CoRuSi4 (P4/mmm)

CoRuSi4 was derived from NiSi2 (Fm-3m) by replacing Ni by Co, then replacing 50% of the Co by Ru in an ordered pattern.

Method
We optimised the atoms and lattice with plane-wave PBEsol, keeping the symmetry. For comparison we relaxed it with the machine-learned potential SevenNet-0.

Computing times, on virtual CPUs of a shared Intel Xeon (Granite Rapids) server
Method | k-points | One run
PBEsol | 10×10×7 | 42 s on 1 CPU
r2SCAN | 10×10×7 | 21 s on 1 CPU
SevenNet-0 | n/a | under 1 s on 1 CPU
One run is the wall time to compute the 6-atom cell from scratch, at fixed geometry with those k-points, plus any analysis of its bands, orbitals and charges, which differs between methods.

The density of states is a broadened average over interpolated bands, and can be 20% or more from the value at the Fermi level itself. The properties listed below are for a state with no moment on Co.

Structure
Tetragonal, P4/mmm (No. 123), with a = 3.729 Å, c = 5.849 Å
Si 4i (0, 1/2, 0.273)
Ru 1a (0, 0, 0)
Co 1d (1/2, 1/2, 1/2)

Stability
At 0 K, SevenNet-0 finds it unstable against strain.

Properties
Formation energy (eV/atom): PBEsol gives −0.454, SevenNet-0 gives −0.434
Volume per atom (Å³): PBEsol gives 13.56, SevenNet-0 gives 13.93
Density of states at E_F (states/eV per atom): PBEsol gives 0.41

It has no band gap in PBEsol.